Relaxed structures: GeSe

Films of GeSe with (11-20) faces were cut to different thicknesses. Each has the bulk's composition, and bare surfaces. The in-plane lattice was held at the bulk's, and all atoms relaxed.

The (11-20) surface of GeSe (R3m), 3.9 Å film, relaxed in PBEsol (GPAW):
4
Lattice="5.5818 0.0001 0 -0.0864 3.9764 0 0 0 14.9581" pbc="T T F"
Se 0.11 1.902 6.66
Ge 2.716 1.907 6.67
Se 2.857 3.89 8.298
Ge 5.463 3.896 8.288

The (11-20) surface of GeSe (R3m), 7.8 Å film, relaxed in PBEsol (GPAW):
8
Lattice="5.5818 0.0001 0 -0.0864 3.9764 0 0 0 18.8743" pbc="T T F"
Se 0.125 1.897 6.511
Ge 2.664 1.91 6.683
Ge -0.07 3.896 8.184
Se 2.845 3.893 8.361
Se 0.097 1.904 10.513
Ge 2.764 1.908 10.69
Ge 5.412 3.898 12.191
Se 2.873 3.885 12.363

The (11-20) surface of GeSe (R3m), 11.7 Å film, relaxed in PBEsol (GPAW):
12
Lattice="5.5818 0.0001 0 -0.0864 3.9764 0 0 0 22.7906" pbc="T T F"
Se 0.131 1.89 6.484
Ge 2.645 1.91 6.667
Ge -0.054 3.894 8.184
Se 2.835 3.891 8.364
Se 0.115 1.9 10.429
Ge 2.718 1.919 10.61
Ge 5.466 3.907 12.18
Se 2.863 3.889 12.362
Se 0.087 1.903 14.426
Ge 2.78 1.906 14.607
Ge 5.393 3.898 16.123
Se 2.879 3.879 16.306
